Monoclinic KSbS from first principles

This crystal was built from LiSbS (P21/m) by replacing Li by K.

VASP relaxed the cell in r2SCAN, with PBE PAW potentials (S, K_sv, Sb), a 520 eV cutoff, Gaussian smearing of 0.02 eV. That geometry also served for the hybrid HSE06 (VASP). A copy was also relaxed with PBEsol (VASP).

Computing times, on virtual CPUs of a shared Intel Xeon server
Method | k-points | One run
r2SCAN (VASP) | 5×5×3 | not given
r2SCAN (GPAW) | 5×5×3 | 6.2 min on 2 CPUs
PBEsol (VASP) | 5×5×3 | not given
rSCAN (GPAW) | 5×5×3 | 6.8 min on 2 CPUs
HSE06 (VASP) | 3×3×2 | not given
HSE12s (VASP) | 3×3×2 | not given
One run is the wall time to compute the 6-atom cell from scratch, at fixed geometry with those k-points, plus any analysis of its bands, orbitals and charges, which differs between methods.

An atom moved by 0.9 Å as the cell relaxed, so its bonds may not be those that it was built with. The cell's proportions changed by 41% as it relaxed. Spin-orbit coupling is left out of the properties listed below, though the crystal holds Sb. The formation energy's elemental references include the S8 molecule.

data_KSbS
_symmetry_space_group_name_H-M 'P21/m'
_symmetry_Int_Tables_number 11
_cell_length_a 6.357
_cell_length_b 4.432
_cell_length_c 7.577
_cell_angle_alpha 90
_cell_angle_beta 98.31
_cell_angle_gamma 90
loop_
_atom_site_label
_atom_site_fract_x
_atom_site_fract_y
_atom_site_fract_z
K1 0.2723 0.75 0.1313
S1 0.2272 0.25 0.8389
Sb1 0.1538 0.25 0.5219

Property | r2SCAN | HSE06 | PBEsol
Band gap (eV) | 0.72 | 1.05 | 0.48
Formation energy (eV/atom) | −0.795 | n/a | −0.627
Volume per atom (Å³) | 35.20 | n/a | 34.40
Bulk modulus (GPa) | n/a | n/a | 16
Harmonic-mean electron mass (m_e) | 0.236 | n/a | n/a
Harmonic-mean hole mass (m_e) | 0.65 | n/a | 0.48

In r2SCAN the gap is direct; the valence edge is mainly Sb p; the conduction edge is mainly Sb p and Sb s. TASK in the program GPAW has no result, as it didn't converge within the allowed steps.

At 0 K, r2SCAN finds no imaginary vibration at the zone centre, though PBEsol finds a vibration that is very soft or unstable.